Orthorhombic MoTeO6 from first principles

The starting structure is that of MoO3 (Pnma), with half of the Mo replaced by Te in one ordered arrangement.

We optimised the atoms and lattice with plane-wave rev-vdW-DF2 in VASP, keeping the symmetry.

Computing times, on virtual CPUs of a shared server
Method | k-points | One run
rev-vdW-DF2 (VASP) | 8×2×8 | 2.4 min on 8 CPUs
One run is the wall time to compute the 16-atom cell from scratch, at fixed geometry with those k-points, plus any analysis of its bands, orbitals and charges, which differs between methods.

A machine-learned potential finds that this structure, once disturbed, distorts and gains at least 6 meV per atom. The density of states is a broadened average over interpolated bands, and can be 20% or more from the value at the Fermi level itself. The orbitals' densities at the program's own Fermi level add up to more than the rev-vdW-DF2 density of states. Two such values in three are over 10% too low, and some by half.

data_MoTeO6
_symmetry_space_group_name_H-M 'Pmn21'
_symmetry_Int_Tables_number 31
_cell_length_a 3.779
_cell_length_b 13.551
_cell_length_c 3.809
_cell_angle_alpha 90
_cell_angle_beta 90
_cell_angle_gamma 90
loop_
_atom_site_label
_atom_site_fract_x
_atom_site_fract_y
_atom_site_fract_z
O1 0 0.0289 0.4908
O2 0 0.491 0.0126
O3 0 0.3254 0.5094
O4 0 0.807 0.0088
O5 0 0.1686 0.9941
O6 0 0.6648 0.5136
Mo1 0 0.1529 0.4553
Te1 0 0.6261 0.0155

Method | Formation energy (eV/atom) | Volume per atom (Å³) | Density of states within 0.4 eV of E_F (states/eV per atom)
rev-vdW-DF2 | −1.361 | 12.19 | 0.17

It has no band gap in rev-vdW-DF2, and the states at the Fermi level are mainly O p.